Relaxed structures: BaPtIrSi2

In BaPtIrSi2, every Pt atom was replaced by Ni, Rh or Pd. Each began in the structure of BaPtIrSi2, and the atoms and the lattice relaxed within its symmetry.

BaPtIrSi2 (I-4m2), relaxed in PBEsol (VASP):
{"group": "I-4m2", "cell": {"a": 4.025, "c": 12.51}, "sites": [["Ba", "2a", 0, 0, 0], ["Ir", "2c", 0, 0.5, 0.25], ["Pt", "2d", 0, 0.5, 0.75], ["Si", "4e", 0, 0, 0.3546]]}

BaPtIrSi2 (I-4m2), relaxed in SCAN+rVV10 (VASP):
{"group": "I-4m2", "cell": {"a": 3.994, "c": 12.833}, "sites": [["Ba", "2a", 0, 0, 0], ["Ir", "2c", 0, 0.5, 0.25], ["Pt", "2d", 0, 0.5, 0.75], ["Si", "4e", 0, 0, 0.3508]]}

BaPtIrSi2 (I-4m2), relaxed in LDA (SIESTA):
{"group": "I-4m2", "cell": {"a": 4.031, "c": 12.056}, "sites": [["Ba", "2a", 0, 0, 0], ["Ir", "2c", 0, 0.5, 0.25], ["Pt", "2d", 0, 0.5, 0.75], ["Si", "4e", 0, 0, 0.3583]]}

BaNiIrSi2 (I-4m2), relaxed in PBEsol (VASP):
{"group": "I-4m2", "cell": {"a": 3.992, "c": 12.115}, "sites": [["Ba", "2a", 0, 0, 0], ["Ir", "2c", 0, 0.5, 0.25], ["Ni", "2d", 0, 0.5, 0.75], ["Si", "4e", 0, 0, 0.3492]]}

BaNiIrSi2 (I-4m2), relaxed in SCAN+rVV10 (VASP):
{"group": "I-4m2", "cell": {"a": 3.931, "c": 12.711}, "sites": [["Ba", "2a", 0, 0, 0], ["Ir", "2c", 0, 0.5, 0.25], ["Ni", "2d", 0, 0.5, 0.75], ["Si", "4e", 0, 0, 0.346]]}

BaNiIrSi2 (I-4m2), relaxed in LDA (SIESTA) (doubtful: it relaxed to a cell whose proportions differ from the given one's by over 8%):
{"group": "I-4m2", "cell": {"a": 3.991, "c": 11.776}, "sites": [["Ba", "2a", 0, 0, 0], ["Ir", "2c", 0, 0.5, 0.25], ["Ni", "2d", 0, 0.5, 0.75], ["Si", "4e", 0, 0, 0.3507]]}

BaRhIrSi2 (I-4m2), relaxed in PBEsol (VASP):
{"group": "I-4m2", "cell": {"a": 4.099, "c": 11.683}, "sites": [["Ba", "2a", 0, 0, 0], ["Ir", "2c", 0, 0.5, 0.25], ["Rh", "2d", 0, 0.5, 0.75], ["Si", "4e", 0, 0, 0.3515]]}

BaRhIrSi2 (I-4m2), relaxed in SCAN+rVV10 (VASP):
{"group": "I-4m2", "cell": {"a": 4.087, "c": 11.955}, "sites": [["Ba", "2a", 0, 0, 0], ["Ir", "2c", 0, 0.5, 0.25], ["Rh", "2d", 0, 0.5, 0.75], ["Si", "4e", 0, 0, 0.3471]]}

BaRhIrSi2 (I-4m2), relaxed in LDA (SIESTA):
{"group": "I-4m2", "cell": {"a": 4.09, "c": 11.441}, "sites": [["Ba", "2a", 0, 0, 0], ["Ir", "2c", 0, 0.5, 0.25], ["Rh", "2d", 0, 0.5, 0.75], ["Si", "4e", 0, 0, 0.3539]]}

BaPdIrSi2 (I-4m2), relaxed in PBEsol (VASP):
{"group": "I-4m2", "cell": {"a": 4.132, "c": 11.812}, "sites": [["Ba", "2a", 0, 0, 0], ["Ir", "2c", 0, 0.5, 0.25], ["Pd", "2d", 0, 0.5, 0.75], ["Si", "4e", 0, 0, 0.3527]]}

BaPdIrSi2 (I-4m2), relaxed in SCAN+rVV10 (VASP):
{"group": "I-4m2", "cell": {"a": 4.134, "c": 12.076}, "sites": [["Ba", "2a", 0, 0, 0], ["Ir", "2c", 0, 0.5, 0.25], ["Pd", "2d", 0, 0.5, 0.75], ["Si", "4e", 0, 0, 0.3471]]}

BaPdIrSi2 (I-4m2), relaxed in LDA (SIESTA):
{"group": "I-4m2", "cell": {"a": 4.156, "c": 11.354}, "sites": [["Ba", "2a", 0, 0, 0], ["Ir", "2c", 0, 0.5, 0.25], ["Pd", "2d", 0, 0.5, 0.75], ["Si", "4e", 0, 0, 0.3546]]}

BaNiIrSi2 (I-4m2), held on the lattice of BaPtIrSi2, relaxed in r2SCAN (VASP):
{"group": "I-4m2", "cell": {"a": 4.044, "c": 12.957}, "sites": [["Ba", "2a", 0, 0, 0], ["Ir", "2c", 0, 0.5, 0.25], ["Ni", "2d", 0, 0.5, 0.75], ["Si", "4e", 0, 0, 0.3411]]}

BaNiIrSi2 (I-4m2), held on the lattice of BaPtIrSi2, relaxed in PBEsol (VASP):
{"group": "I-4m2", "cell": {"a": 4.025, "c": 12.508}, "sites": [["Ba", "2a", 0, 0, 0], ["Ir", "2c", 0, 0.5, 0.25], ["Ni", "2d", 0, 0.5, 0.75], ["Si", "4e", 0, 0, 0.3451]]}

BaNiIrSi2 (I-4m2), held on the lattice of BaPtIrSi2, relaxed in SCAN+rVV10 (VASP):
{"group": "I-4m2", "cell": {"a": 3.994, "c": 12.835}, "sites": [["Ba", "2a", 0, 0, 0], ["Ir", "2c", 0, 0.5, 0.25], ["Ni", "2d", 0, 0.5, 0.75], ["Si", "4e", 0, 0, 0.3426]]}

BaNiIrSi2 (I-4m2), held on the lattice of BaPtIrSi2, relaxed in LDA (SIESTA):
{"group": "I-4m2", "cell": {"a": 4.031, "c": 12.055}, "sites": [["Ba", "2a", 0, 0, 0], ["Ir", "2c", 0, 0.5, 0.25], ["Ni", "2d", 0, 0.5, 0.75], ["Si", "4e", 0, 0, 0.3467]]}
